Ga5Sb3Bi2 (R3m)

This crystal was modelled from In5Sb3Bi2 (R3m; itself made from InSb by substitution) by replacing In by Ga.

Method
The geometry is from PBE (VASP, 450 eV cutoff) under symmetry constraints. Values from the machine-learned potential PET-OMat-S follow a separate relaxation.

Computing times, on virtual CPUs of a shared server
Method | k-points | One run
PBE (VASP) | 7×7×7 | 2.4 min on 8 CPUs
PET-OMat-S | n/a | under 1 s on 1 CPU
One run is the wall time to compute the 10-atom cell from scratch, at fixed geometry with those k-points, plus any analysis of its bands, orbitals and charges, which differs between methods.

The density of states is a broadened average over interpolated bands, and can be 20% or more from the value at the Fermi level itself. The orbitals' densities at the program's own Fermi level add up to more than the PBE density of states. Two such values in three are over 10% too low, and some by half.

Structure
{"space_group": "R3m (No. 160, hexagonal axes)", "abc_angstrom": [4.463, 4.463, 54.599], "angles": [90, 90, 120], "sites": [["Ga", "3a", 0, 0, 0.9977], ["Ga", "3a", 0, 0, 0.4], ["Ga", "3a", 0, 0, 0.8022], ["Ga", "3a", 0, 0, 0.2007], ["Ga", "3a", 0, 0, 0.5992], ["Sb", "3a", 0, 0, 0.8515], ["Sb", "3a", 0, 0, 0.2501], ["Sb", "3a", 0, 0, 0.6487], ["Bi", "3a", 0, 0, 0.0488], ["Bi", "3a", 0, 0, 0.4509]]}

Stability
At 0 K, PET-OMat-S finds no imaginary vibration in a supercell of 40 atoms.

Properties
Formation energy (eV/atom): PBE gives −0.084, PET-OMat-S gives −0.060
Volume per atom (Å³): PBE gives 31.40, PET-OMat-S gives 31.52
Bulk modulus (GPa): PET-OMat-S gives 38
Density of states at E_F (states/eV per atom): PBE gives 0.07

It has no band gap in PBE.